Relaxed structures: Mo3VS3Se5

In Mo3VS3Se5, one Mo atom in 9 (site 1 of 3) was replaced by Al, Ti or Fe. All runs used one cell of 36 atoms, in which the atoms and the lattice relaxed.

Mo3VS3Se5 (P3m1), spin-polarized, relaxed in r2SCAN+rVV10:
{"group": "P3m1", "cell": {"a": 3.261, "c": 25.464}, "sites": [["Mo", "1b", "1/3", "2/3", 0.1299], ["Mo", "1b", "1/3", "2/3", 0.624], ["Mo", "1c", "2/3", "1/3", 0.8717], ["S", "1b", "1/3", "2/3", 0.3194], ["S", "1b", "1/3", "2/3", 0.434], ["S", "1c", "2/3", "1/3", 0.6833], ["Se", "1b", "1/3", "2/3", 0.8061], ["Se", "1b", "1/3", "2/3", 0.9374], ["Se", "1c", "2/3", "1/3", 0.0642], ["Se", "1c", "2/3", "1/3", 0.1956], ["Se", "1c", "2/3", "1/3", 0.5578], ["V", "1c", "2/3", "1/3", 0.3766]]}

Al substituting for Mo (site 1 of 3) in Mo3VS3Se5 (P3m1), 1 in 9, spin-polarized, relaxed in r2SCAN+rVV10:
{"group": "P31m", "cell": {"a": 5.692, "c": 25.405}, "sites": [["Al", "1a", 0, 0, 0.6294], ["Mo", "1a", 0, 0, 0.1294], ["Mo", "2b", "1/3", "2/3", 0.1294], ["Mo", "2b", "1/3", "2/3", 0.6241], ["Mo", "3c", 0, 0.3335, 0.8725], ["S", "1a", 0, 0, 0.3184], ["S", "1a", 0, 0, 0.4329], ["S", "2b", "1/3", "2/3", 0.3184], ["S", "2b", "1/3", "2/3", 0.433], ["S", "3c", 0, 0.3384, 0.6836], ["Se", "1a", 0, 0, 0.807], ["Se", "1a", 0, 0, 0.9378], ["Se", "2b", "1/3", "2/3", 0.8069], ["Se", "2b", "1/3", "2/3", 0.9378], ["Se", "3c", 0, 0.3333, 0.064], ["Se", "3c", 0, 0.3333, 0.1949], ["Se", "3c", 0, 0.3356, 0.558], ["V", "3c", 0, 0.3334, 0.3757]]}

Al substituting for Mo (site 1 of 3) in Mo3VS3Se5 (P3m1), 1 in 9, spin-polarized, relaxed in rVV10:
{"group": "P31m", "cell": {"a": 5.759, "c": 25.371}, "sites": [["Al", "1a", 0, 0, 0.6342], ["Mo", "1a", 0, 0, 0.1306], ["Mo", "2b", "1/3", "2/3", 0.1306], ["Mo", "2b", "1/3", "2/3", 0.6218], ["Mo", "3c", 0, 0.3335, 0.8716], ["S", "1a", 0, 0, 0.3182], ["S", "1a", 0, 0, 0.4337], ["S", "2b", "1/3", "2/3", 0.3183], ["S", "2b", "1/3", "2/3", 0.4339], ["S", "3c", 0, 0.3448, 0.6839], ["Se", "1a", 0, 0, 0.8047], ["Se", "1a", 0, 0, 0.9384], ["Se", "2b", "1/3", "2/3", 0.8048], ["Se", "2b", "1/3", "2/3", 0.9385], ["Se", "3c", 0, 0.3333, 0.1975], ["Se", "3c", 0, 0.3333, 0.0638], ["Se", "3c", 0, 0.3352, 0.5553], ["V", "3c", 0, 0.3335, 0.3761]]}

Ti substituting for Mo (site 1 of 3) in Mo3VS3Se5 (P3m1), 1 in 9, spin-polarized, relaxed in r2SCAN+rVV10:
{"group": "P31m", "cell": {"a": 5.677, "c": 25.337}, "sites": [["Mo", "1a", 0, 0, 0.1294], ["Mo", "2b", "1/3", "2/3", 0.1294], ["Mo", "2b", "1/3", "2/3", 0.6252], ["Mo", "3c", 0, 0.3334, 0.871], ["S", "1a", 0, 0, 0.3192], ["S", "1a", 0, 0, 0.4342], ["S", "2b", "1/3", "2/3", 0.3193], ["S", "2b", "1/3", "2/3", 0.4342], ["S", "3c", 0, 0.3382, 0.6841], ["Se", "1a", 0, 0, 0.8053], ["Se", "1a", 0, 0, 0.9367], ["Se", "2b", "1/3", "2/3", 0.8052], ["Se", "2b", "1/3", "2/3", 0.9367], ["Se", "3c", 0, 0.3333, 0.1951], ["Se", "3c", 0, 0.3333, 0.0637], ["Se", "3c", 0, 0.3355, 0.559], ["Ti", "1a", 0, 0, 0.6263], ["V", "3c", 0, 0.3333, 0.3768]]}

Ti substituting for Mo (site 1 of 3) in Mo3VS3Se5 (P3m1), 1 in 9, spin-polarized, relaxed in rVV10:
{"group": "P31m", "cell": {"a": 5.752, "c": 25.322}, "sites": [["Mo", "1a", 0, 0, 0.1306], ["Mo", "2b", "1/3", "2/3", 0.1306], ["Mo", "2b", "1/3", "2/3", 0.6242], ["Mo", "3c", 0, 0.3334, 0.8709], ["S", "1a", 0, 0, 0.3187], ["S", "1a", 0, 0, 0.4346], ["S", "2b", "1/3", "2/3", 0.3188], ["S", "2b", "1/3", "2/3", 0.4346], ["S", "3c", 0, 0.3373, 0.6839], ["Se", "1a", 0, 0, 0.804], ["Se", "1a", 0, 0, 0.938], ["Se", "2b", "1/3", "2/3", 0.8039], ["Se", "2b", "1/3", "2/3", 0.938], ["Se", "3c", 0, 0.3333, 0.1977], ["Se", "3c", 0, 0.3333, 0.0636], ["Se", "3c", 0, 0.3347, 0.5567], ["Ti", "1a", 0, 0, 0.6255], ["V", "3c", 0, 0.3333, 0.3767]]}

Fe substituting for Mo (site 1 of 3) in Mo3VS3Se5 (P3m1), 1 in 9, spin-polarized, relaxed in r2SCAN+rVV10:
{"group": "P31m", "cell": {"a": 5.651, "c": 25.305}, "sites": [["Fe", "1a", 0, 0, 0.6225], ["Mo", "1a", 0, 0, 0.13], ["Mo", "2b", "1/3", "2/3", 0.13], ["Mo", "2b", "1/3", "2/3", 0.6247], ["Mo", "3c", 0, 0.3336, 0.8701], ["S", "1a", 0, 0, 0.3207], ["S", "1a", 0, 0, 0.4357], ["S", "2b", "1/3", "2/3", 0.3208], ["S", "2b", "1/3", "2/3", 0.436], ["S", "3c", 0, 0.3236, 0.6816], ["Se", "1a", 0, 0, 0.8043], ["Se", "1a", 0, 0, 0.9362], ["Se", "2b", "1/3", "2/3", 0.804], ["Se", "2b", "1/3", "2/3", 0.9362], ["Se", "3c", 0, 0.3233, 0.5591], ["Se", "3c", 0, 0.3333, 0.0639], ["Se", "3c", 0, 0.3333, 0.1961], ["V", "3c", 0, 0.3334, 0.3783]]}

Fe substituting for Mo (site 1 of 3) in Mo3VS3Se5 (P3m1), 1 in 9, spin-polarized, relaxed in rVV10:
{"group": "P31m", "cell": {"a": 5.724, "c": 25.253}, "sites": [["Fe", "1a", 0, 0, 0.6218], ["Mo", "1a", 0, 0, 0.1315], ["Mo", "2b", "1/3", "2/3", 0.1315], ["Mo", "2b", "1/3", "2/3", 0.6227], ["Mo", "3c", 0, 0.3336, 0.87], ["S", "1a", 0, 0, 0.3207], ["S", "1a", 0, 0, 0.4366], ["S", "2b", "1/3", "2/3", 0.3208], ["S", "2b", "1/3", "2/3", 0.4371], ["S", "3c", 0, 0.3198, 0.6803], ["Se", "1a", 0, 0, 0.8028], ["Se", "1a", 0, 0, 0.9375], ["Se", "2b", "1/3", "2/3", 0.8025], ["Se", "2b", "1/3", "2/3", 0.9376], ["Se", "3c", 0, 0.3216, 0.5561], ["Se", "3c", 0, 0.3333, 0.0641], ["Se", "3c", 0, 0.3333, 0.199], ["V", "3c", 0, 0.3336, 0.3787]]}
